Relaxed structures: CrV2WN4

One point defect at a time was put into CrV2WN4: N vacancy (next to 3 Cr and 3 V); V vacancy; W-on-Cr antisite. The perfect cell has 32 atoms. Its lattice was held, and the atoms relaxed.

A neutral N vacancy (next to 3 Cr and 3 V) in CrV2WN4 (P-6m2), 32-atom cell, relaxed in r2SCAN:
{"group": "P3m1", "cell": {"a": 5.539, "c": 10.653}, "sites": [["Cr", "1c", "2/3", "1/3", 0.9999], ["Cr", "3d", 0.1732, 0.3463, 0.9993], ["N", "1a", 0, 0, 0.1072], ["N", "1a", 0, 0, 0.3678], ["N", "1a", 0, 0, 0.6366], ["N", "3d", 0, 0.5, 0.63], ["N", "3d", 0.0005, 0.5002, 0.8807], ["N", "3d", 0.0007, 0.5003, 0.3694], ["N", "3d", 0.5012, 0.0023, 0.122], ["V", "1c", "2/3", "1/3", 0.2411], ["V", "1c", "2/3", "1/3", 0.7592], ["V", "3d", 0.1663, 0.3327, 0.2399], ["V", "3d", 0.1688, 0.3376, 0.7608], ["W", "1c", "2/3", "1/3", 0.5], ["W", "3d", 0.1661, 0.3321, 0.5008]]}

A neutral N vacancy (next to 3 Cr and 3 V) in CrV2WN4 (P-6m2), 32-atom cell, relaxed in PBEsol:
{"group": "P3m1", "cell": {"a": 5.504, "c": 10.613}, "sites": [["Cr", "1c", "2/3", "1/3", 0.0003], ["Cr", "3d", 0.1725, 0.345, 0.9997], ["N", "1a", 0, 0, 0.108], ["N", "1a", 0, 0, 0.3668], ["N", "1a", 0, 0, 0.6383], ["N", "3d", 0.0002, 0.5001, 0.6313], ["N", "3d", 0.0004, 0.5002, 0.8808], ["N", "3d", 0.0009, 0.5004, 0.3682], ["N", "3d", 0.5009, 0.0018, 0.1214], ["V", "1c", "2/3", "1/3", 0.2414], ["V", "1c", "2/3", "1/3", 0.7591], ["V", "3d", 0.1664, 0.3327, 0.2403], ["V", "3d", 0.169, 0.3379, 0.7597], ["W", "1c", "2/3", "1/3", 0.4999], ["W", "3d", 0.1661, 0.3322, 0.5007]]}

A neutral N vacancy (next to 3 Cr and 3 V) in CrV2WN4 (P-6m2), 32-atom cell, relaxed in r2SCAN+rVV10:
{"group": "P3m1", "cell": {"a": 5.526, "c": 10.644}, "sites": [["Cr", "1c", "2/3", "1/3", 0], ["Cr", "3d", 0.1728, 0.3456, 0.9993], ["N", "1a", 0, 0, 0.1074], ["N", "1a", 0, 0, 0.3676], ["N", "1a", 0, 0, 0.6367], ["N", "3d", 0.0001, 0.5, 0.6303], ["N", "3d", 0.0004, 0.5002, 0.8808], ["N", "3d", 0.0007, 0.5004, 0.3692], ["N", "3d", 0.5011, 0.0023, 0.1219], ["V", "1c", "2/3", "1/3", 0.2412], ["V", "1c", "2/3", "1/3", 0.7592], ["V", "3d", 0.1663, 0.3327, 0.24], ["V", "3d", 0.1686, 0.3372, 0.7607], ["W", "1c", "2/3", "1/3", 0.5], ["W", "3d", 0.1661, 0.3321, 0.5008]]}

A neutral V vacancy in CrV2WN4 (P-6m2), 32-atom cell, spin-polarized, relaxed in r2SCAN (doubtful):
{"group": "P3m1", "cell": {"a": 5.539, "c": 10.653}, "sites": [["Cr", "1c", "2/3", "1/3", 0.9865], ["Cr", "3d", 0.1762, 0.3524, 0.9997], ["N", "1a", 0, 0, 0.124], ["N", "1a", 0, 0, 0.3702], ["N", "1a", 0, 0, 0.6318], ["N", "1a", 0, 0, 0.8698], ["N", "3d", 0.0077, 0.5038, 0.6254], ["N", "3d", 0.0101, 0.505, 0.8831], ["N", "3d", 0.5001, 0.0002, 0.1247], ["N", "3d", 0.5008, 0.0016, 0.3703], ["V", "1c", "2/3", "1/3", 0.2417], ["V", "3d", 0.1665, 0.3329, 0.2413], ["V", "3d", 0.1694, 0.3388, 0.7595], ["W", "1c", "2/3", "1/3", 0.507], ["W", "3d", 0.168, 0.336, 0.4994]]}

A neutral V vacancy in CrV2WN4 (P-6m2), 32-atom cell, spin-polarized, relaxed in PBEsol:
{"group": "P3m1", "cell": {"a": 5.504, "c": 10.613}, "sites": [["Cr", "1c", "2/3", "1/3", 0.9922], ["Cr", "3d", 0.1703, 0.3406, 0.9992], ["N", "1a", 0, 0, 0.1199], ["N", "1a", 0, 0, 0.3679], ["N", "1a", 0, 0, 0.6342], ["N", "1a", 0, 0, 0.8748], ["N", "3d", 0.0056, 0.5028, 0.6268], ["N", "3d", 0.0059, 0.503, 0.8859], ["N", "3d", 0.5002, 0.0003, 0.1221], ["N", "3d", 0.5005, 0.0011, 0.3679], ["V", "1c", "2/3", "1/3", 0.241], ["V", "3d", 0.1671, 0.3343, 0.2409], ["V", "3d", 0.1685, 0.3371, 0.7592], ["W", "1c", "2/3", "1/3", 0.5064], ["W", "3d", 0.1681, 0.3361, 0.4994]]}

A neutral V vacancy in CrV2WN4 (P-6m2), 32-atom cell, spin-polarized, relaxed in r2SCAN+rVV10 (doubtful):
{"group": "P3m1", "cell": {"a": 5.526, "c": 10.644}, "sites": [["Cr", "1c", "2/3", "1/3", 0.9868], ["Cr", "3d", 0.1756, 0.3512, 0.9996], ["N", "1a", 0, 0, 0.1233], ["N", "1a", 0, 0, 0.3699], ["N", "1a", 0, 0, 0.6323], ["N", "1a", 0, 0, 0.8708], ["N", "3d", 0.0073, 0.5036, 0.6258], ["N", "3d", 0.0095, 0.5048, 0.8832], ["N", "3d", 0.5002, 0.0004, 0.1244], ["N", "3d", 0.5008, 0.0015, 0.37], ["V", "1c", "2/3", "1/3", 0.2418], ["V", "3d", 0.1666, 0.3331, 0.2413], ["V", "3d", 0.1692, 0.3385, 0.7594], ["W", "1c", "2/3", "1/3", 0.507], ["W", "3d", 0.168, 0.336, 0.4994]]}

A neutral W-on-Cr antisite in CrV2WN4 (P-6m2), 32-atom cell, relaxed in r2SCAN:
{"group": "P-6m2", "cell": {"a": 5.539, "c": 10.653}, "sites": [["Cr", "3j", 0.1678, 0.3355, 0], ["N", "2g", 0, 0, 0.1231], ["N", "2g", 0, 0, 0.3689], ["N", "6n", 0.0006, 0.5003, 0.3695], ["N", "6n", 0.0033, 0.5017, 0.1227], ["V", "2i", "2/3", "1/3", 0.2458], ["V", "6n", 0.1654, 0.3308, 0.2426], ["W", "1e", "2/3", "1/3", 0], ["W", "1f", "2/3", "1/3", 0.5], ["W", "3k", 0.1666, 0.3331, 0.5]]}

A neutral W-on-Cr antisite in CrV2WN4 (P-6m2), 32-atom cell, relaxed in PBEsol:
{"group": "P-6m2", "cell": {"a": 5.504, "c": 10.613}, "sites": [["Cr", "3j", 0.1674, 0.3349, 0], ["N", "2g", 0, 0, 0.1229], ["N", "2g", 0, 0, 0.368], ["N", "6n", 0.0005, 0.5002, 0.3686], ["N", "6n", 0.0041, 0.502, 0.123], ["V", "2i", "2/3", "1/3", 0.2459], ["V", "6n", 0.1656, 0.3311, 0.243], ["W", "1e", "2/3", "1/3", 0], ["W", "1f", "2/3", "1/3", 0.5], ["W", "3k", 0.1666, 0.3331, 0.5]]}

A neutral W-on-Cr antisite in CrV2WN4 (P-6m2), 32-atom cell, relaxed in r2SCAN+rVV10:
{"group": "P-6m2", "cell": {"a": 5.526, "c": 10.644}, "sites": [["Cr", "3j", 0.1677, 0.3355, 0], ["N", "2g", 0, 0, 0.123], ["N", "2g", 0, 0, 0.3687], ["N", "6n", 0.0006, 0.5003, 0.3693], ["N", "6n", 0.0035, 0.5017, 0.1227], ["V", "2i", "2/3", "1/3", 0.2458], ["V", "6n", 0.1655, 0.331, 0.2426], ["W", "1e", "2/3", "1/3", 0], ["W", "1f", "2/3", "1/3", 0.5], ["W", "3k", 0.1665, 0.3331, 0.5]]}
